Relaxed structures: Cr2Si2O7

One point defect at a time was put into Cr2Si2O7: O vacancy (site 3 of 3); Si vacancy. The perfect cell has 33 atoms. Its lattice was held, and the atoms relaxed.

Cr2Si2O7 (C2/m), spin-polarized, not the ground state, relaxed in r2SCAN+rVV10:
{"group": "C2/m", "cell": {"a": 6.156, "b": 8.217, "c": 4.608, "beta": 101.46}, "sites": [["Cr", "4g", 0, 0.3148, 0], ["O", "2c", 0, 0, 0.5], ["O", "4i", 0.1007, 0.5, 0.2676], ["O", "8j", 0.2413, 0.166, 0.2135], ["Si", "4i", 0.2328, 0, 0.4054]]}

A neutral O vacancy (site 3 of 3) in Cr2Si2O7 (C2/m), 33-atom cell, spin-polarized, not the ground state, relaxed in r2SCAN:
32
Lattice="5.2455 0 4.5214 4.006 -4.123 -4.5242 4.006 4.123 -4.5242" pbc="T T T"
Si 8.672 0.016 -7.13
O 7.4 -0.738 -6.301
Si 5.775 -0.203 -6.148
O 9.721 0.066 -5.797
O 5.915 1.278 -5.395
O 5.588 -1.571 -5.141
Cr 7.407 -2.363 -4.892
Cr 4.089 1.534 -4.554
Cr 7.037 2.749 -4.524
Cr 3.848 -1.72 -4.256
O 8.563 -1.31 -3.695
O 5.175 2.894 -3.614
O 8.315 1.391 -3.544
O 4.431 -0.017 -3.297
O 10.749 -0.005 -3.295
Si 8.223 -0.023 -2.753
O 6.757 -0.327 -2.238
Si 5.232 -0.078 -1.873
O 9.131 -0.009 -1.36
O 2.719 0.117 -1.295
O 8.033 2.849 -1.109
O 5.185 1.308 -1.027
O 7.855 -2.713 -0.929
O 4.832 -1.357 -0.943
Cr 6.329 2.678 -0.083
Cr 6.102 -2.602 0.022
O 7.539 1.388 0.846
O 7.289 -1.318 1.028
O 3.377 0.246 1.098
Si 7.163 0.109 1.796
O 5.648 0.325 2.181
Si 4.119 0.15 2.582

A neutral O vacancy (site 3 of 3) in Cr2Si2O7 (C2/m), 33-atom cell, spin-polarized, not the ground state, relaxed in PBEsol:
32
Lattice="5.1638 0 4.5511 3.9317 -4.1417 -4.5401 3.9317 4.1417 -4.5401" pbc="T T T"
Si 8.766 0.159 -7.323
O 7.359 -0.13 -6.589
Si 5.754 -0.047 -6.287
O 9.742 0.05 -5.881
O 5.708 1.399 -5.465
O 5.671 -1.464 -5.372
Cr 7.054 -2.598 -4.612
Cr 3.956 1.548 -4.54
Cr 6.931 2.648 -4.546
Cr 3.918 -1.638 -4.424
O 8.246 -1.364 -3.627
O 8.189 1.377 -3.594
O 5.123 2.882 -3.642
O 10.401 -0.012 -3.355
O 4.378 -0.015 -3.349
Si 8.065 -0.004 -2.725
O 6.608 -0.08 -2.089
Si 5.032 -0.036 -1.832
O 2.713 0.023 -1.258
O 8.969 -0.01 -1.311
O 4.771 -1.424 -0.988
O 4.85 1.361 -0.975
O 7.82 2.735 -0.981
O 7.816 -2.745 -0.909
Cr 6.052 -2.615 -0.001
Cr 6.087 2.622 -0.032
O 7.316 1.371 0.948
O 7.282 -1.362 0.993
O 3.421 0.042 1.148
Si 7.051 0.02 1.847
O 5.558 0.049 2.356
Si 3.986 0.017 2.72

A neutral O vacancy (site 3 of 3) in Cr2Si2O7 (C2/m), 33-atom cell, spin-polarized, not the ground state, relaxed in r2SCAN+rVV10:
32
Lattice="5.2387 0 4.5188 3.9951 -4.1083 -4.515 3.9951 4.1083 -4.515" pbc="T T T"
Si 8.649 0.025 -7.117
O 7.383 -0.735 -6.285
Si 5.759 -0.204 -6.136
O 9.7 0.068 -5.784
O 5.901 1.277 -5.387
O 5.572 -1.57 -5.129
Cr 7.392 -2.352 -4.882
Cr 4.077 1.534 -4.548
Cr 7.017 2.737 -4.511
Cr 3.838 -1.719 -4.244
O 8.549 -1.31 -3.683
O 5.163 2.885 -3.605
O 8.291 1.387 -3.529
O 4.42 -0.017 -3.292
O 10.73 -0.004 -3.284
Si 8.204 -0.027 -2.74
O 6.742 -0.343 -2.231
Si 5.22 -0.081 -1.869
O 9.112 -0.013 -1.347
O 2.714 0.118 -1.29
O 8.021 2.835 -1.105
O 5.18 1.304 -1.024
O 7.838 -2.698 -0.92
O 4.817 -1.358 -0.937
Cr 6.319 2.668 -0.081
Cr 6.088 -2.59 0.028
O 7.529 1.389 0.852
O 7.275 -1.316 1.036
O 3.367 0.25 1.098
Si 7.151 0.111 1.801
O 5.637 0.334 2.177
Si 4.11 0.152 2.579

A neutral Si vacancy in Cr2Si2O7 (C2/m), 33-atom cell, spin-polarized, not the ground state, relaxed in r2SCAN:
32
Lattice="5.2455 0 4.5214 4.006 -4.123 -4.5242 4.006 4.123 -4.5242" pbc="T T T"
O 7.831 0 -6.774
Si 6.302 0 -6.419
O 5.848 -1.349 -5.575
O 5.848 1.349 -5.575
O 9.725 0 -5.513
Cr 6.977 -2.597 -4.492
Cr 4.022 -1.566 -4.514
Cr 4.022 1.566 -4.514
Cr 6.977 2.597 -4.492
O 5.203 -2.464 -3.681
O 5.203 2.464 -3.681
O 8.348 -1.355 -3.51
O 8.348 1.355 -3.51
O 4.342 0 -3.268
O 10.646 0 -3.301
Si 8.124 0 -2.619
O 6.606 0 -2.171
Si 5.075 0 -1.768
O 2.597 0 -1.18
O 8.891 0 -1.155
O 8.03 -2.773 -0.985
O 8.03 2.773 -0.985
O 4.81 -1.355 -0.898
O 4.81 1.355 -0.898
Cr 6.078 -2.676 0.007
Cr 6.078 2.676 0.007
O 7.539 -1.377 0.91
O 7.539 1.377 0.91
O 3.339 0 1.241
Si 7.281 0 1.778
O 5.706 0 2.024
Si 4.227 0 2.619

A neutral Si vacancy in Cr2Si2O7 (C2/m), 33-atom cell, spin-polarized, not the ground state, relaxed in PBEsol:
32
Lattice="5.1638 0 4.5511 3.9317 -4.1417 -4.5401 3.9317 4.1417 -4.5401" pbc="T T T"
O 7.689 0 -6.854
Si 6.191 0 -6.44
O 5.726 -1.361 -5.582
O 5.726 1.361 -5.582
O 9.587 0 -5.491
Cr 6.821 -2.613 -4.482
Cr 3.939 -1.596 -4.547
Cr 3.939 1.596 -4.547
Cr 6.821 2.613 -4.482
O 5.149 -2.467 -3.699
O 5.149 2.467 -3.699
O 8.195 -1.385 -3.536
O 8.195 1.385 -3.536
O 10.342 0 -3.251
O 4.085 0 -3.181
Si 8.023 0 -2.643
O 6.453 0 -2.328
Si 4.98 0 -1.735
O 2.582 0 -1.131
O 8.693 0 -1.117
O 7.909 -2.79 -0.978
O 7.909 2.79 -0.978
O 4.768 -1.371 -0.866
O 4.768 1.371 -0.866
Cr 5.97 -2.698 0.016
Cr 5.97 2.698 0.016
O 7.387 -1.428 0.894
O 7.387 1.428 0.894
O 3.3 0 1.248
Si 7.294 0 1.767
O 5.693 0 2.059
Si 4.206 0 2.628

A neutral Si vacancy in Cr2Si2O7 (C2/m), 33-atom cell, spin-polarized, not the ground state, relaxed in r2SCAN+rVV10:
32
Lattice="5.2387 0 4.5188 3.9951 -4.1083 -4.515 3.9951 4.1083 -4.515" pbc="T T T"
O 7.817 0 -6.764
Si 6.288 0 -6.41
O 5.829 -1.348 -5.565
O 5.829 1.348 -5.565
O 9.704 0 -5.505
Cr 6.959 -2.585 -4.478
Cr 4.014 -1.563 -4.503
Cr 4.014 1.563 -4.503
Cr 6.959 2.585 -4.478
O 5.197 -2.457 -3.664
O 5.197 2.457 -3.664
O 8.331 -1.356 -3.497
O 8.331 1.356 -3.497
O 4.331 0 -3.263
O 10.622 0 -3.291
Si 8.112 0 -2.608
O 6.594 0 -2.163
Si 5.063 0 -1.764
O 2.588 0 -1.172
O 8.874 0 -1.143
O 8.009 -2.759 -0.979
O 8.009 2.759 -0.979
O 4.797 -1.355 -0.897
O 4.797 1.355 -0.897
Cr 6.069 -2.663 0.008
Cr 6.069 2.663 0.008
O 7.525 -1.378 0.918
O 7.525 1.378 0.918
O 3.331 0 1.24
Si 7.267 0 1.783
O 5.692 0 2.023
Si 4.214 0 2.617
